Relaxed structures: Ni2AuIn2

Hydrostatic pressure was applied to Ni2AuIn2. The atoms and the lattice relaxed at each pressure.

Ni2AuIn2 (P3m1), relaxed in r2SCAN+SOC (our DFT code):
{"group": "P3m1", "cell": {"a": 4.3, "c": 5.244}, "sites": [["Au", "1b", "1/3", "2/3", 0.6416], ["In", "1a", 0, 0, 0.9604], ["In", "1c", "2/3", "1/3", 0.3766], ["Ni", "1b", "1/3", "2/3", 0.1395], ["Ni", "1c", "2/3", "1/3", 0.8819]]}

Ni2AuIn2 (P3m1), at 4 GPa, relaxed in r2SCAN (our DFT code):
{"group": "P3m1", "cell": {"a": 4.258, "c": 5.208}, "sites": [["Au", "1b", "1/3", "2/3", 0.6416], ["In", "1a", 0, 0, 0.9642], ["In", "1c", "2/3", "1/3", 0.3745], ["Ni", "1b", "1/3", "2/3", 0.1405], ["Ni", "1c", "2/3", "1/3", 0.8792]]}

Ni2AuIn2 (P3m1), at 4 GPa, relaxed in PBEsol (VASP):
{"group": "P3m1", "cell": {"a": 4.238, "c": 5.179}, "sites": [["Au", "1b", "1/3", "2/3", 0.6425], ["In", "1a", 0, 0, 0.9635], ["In", "1c", "2/3", "1/3", 0.3745], ["Ni", "1b", "1/3", "2/3", 0.1415], ["Ni", "1c", "2/3", "1/3", 0.878]]}

Ni2AuIn2 (P3m1), at 4 GPa, relaxed in r2SCAN+SOC (our DFT code):
{"group": "P3m1", "cell": {"a": 4.255, "c": 5.2}, "sites": [["Au", "1b", "1/3", "2/3", 0.6418], ["In", "1a", 0, 0, 0.9626], ["In", "1c", "2/3", "1/3", 0.3753], ["Ni", "1b", "1/3", "2/3", 0.1408], ["Ni", "1c", "2/3", "1/3", 0.8795]]}

Ni2AuIn2 (P3m1), at 4 GPa, relaxed in HSE06 (our DFT code):
{"group": "P3m1", "cell": {"a": 4.259, "c": 5.212}, "sites": [["Au", "1b", "1/3", "2/3", 0.6452], ["In", "1a", 0, 0, 0.9647], ["In", "1c", "2/3", "1/3", 0.3708], ["Ni", "1b", "1/3", "2/3", 0.1443], ["Ni", "1c", "2/3", "1/3", 0.875]]}

Ni2AuIn2 (P3m1), at 8 GPa, relaxed in r2SCAN (our DFT code):
{"group": "P3m1", "cell": {"a": 4.218, "c": 5.169}, "sites": [["Au", "1b", "1/3", "2/3", 0.6418], ["In", "1a", 0, 0, 0.9659], ["In", "1c", "2/3", "1/3", 0.3735], ["Ni", "1b", "1/3", "2/3", 0.1415], ["Ni", "1c", "2/3", "1/3", 0.8773]]}

Ni2AuIn2 (P3m1), at 8 GPa, relaxed in PBEsol (VASP):
{"group": "P3m1", "cell": {"a": 4.2, "c": 5.141}, "sites": [["Au", "1b", "1/3", "2/3", 0.6425], ["In", "1a", 0, 0, 0.9653], ["In", "1c", "2/3", "1/3", 0.3736], ["Ni", "1b", "1/3", "2/3", 0.1423], ["Ni", "1c", "2/3", "1/3", 0.8763]]}

Ni2AuIn2 (P3m1), at 8 GPa, relaxed in r2SCAN+SOC (our DFT code):
{"group": "P3m1", "cell": {"a": 4.216, "c": 5.161}, "sites": [["Au", "1b", "1/3", "2/3", 0.642], ["In", "1a", 0, 0, 0.9644], ["In", "1c", "2/3", "1/3", 0.3743], ["Ni", "1b", "1/3", "2/3", 0.1417], ["Ni", "1c", "2/3", "1/3", 0.8776]]}

Ni2AuIn2 (P3m1), at 8 GPa, relaxed in HSE06 (our DFT code):
{"group": "P3m1", "cell": {"a": 4.219, "c": 5.17}, "sites": [["Au", "1b", "1/3", "2/3", 0.645], ["In", "1a", 0, 0, 0.9663], ["In", "1c", "2/3", "1/3", 0.3702], ["Ni", "1b", "1/3", "2/3", 0.1449], ["Ni", "1c", "2/3", "1/3", 0.8736]]}

Ni2AuIn2 (P3m1), at 16 GPa, relaxed in r2SCAN (our DFT code):
{"group": "P3m1", "cell": {"a": 4.153, "c": 5.102}, "sites": [["Au", "1b", "1/3", "2/3", 0.6419], ["In", "1a", 0, 0, 0.9686], ["In", "1c", "2/3", "1/3", 0.3722], ["Ni", "1b", "1/3", "2/3", 0.1427], ["Ni", "1c", "2/3", "1/3", 0.8746]]}

Ni2AuIn2 (P3m1), at 16 GPa, relaxed in PBEsol (VASP):
{"group": "P3m1", "cell": {"a": 4.136, "c": 5.077}, "sites": [["Au", "1b", "1/3", "2/3", 0.6424], ["In", "1a", 0, 0, 0.9683], ["In", "1c", "2/3", "1/3", 0.3722], ["Ni", "1b", "1/3", "2/3", 0.1433], ["Ni", "1c", "2/3", "1/3", 0.8738]]}

Ni2AuIn2 (P3m1), at 16 GPa, relaxed in r2SCAN+SOC (our DFT code):
{"group": "P3m1", "cell": {"a": 4.151, "c": 5.095}, "sites": [["Au", "1b", "1/3", "2/3", 0.642], ["In", "1a", 0, 0, 0.9673], ["In", "1c", "2/3", "1/3", 0.3728], ["Ni", "1b", "1/3", "2/3", 0.1429], ["Ni", "1c", "2/3", "1/3", 0.8749]]}

Ni2AuIn2 (P3m1), at 16 GPa, relaxed in HSE06 (our DFT code):
{"group": "P3m1", "cell": {"a": 4.152, "c": 5.102}, "sites": [["Au", "1b", "1/3", "2/3", 0.6445], ["In", "1a", 0, 0, 0.9689], ["In", "1c", "2/3", "1/3", 0.3694], ["Ni", "1b", "1/3", "2/3", 0.1457], ["Ni", "1c", "2/3", "1/3", 0.8715]]}
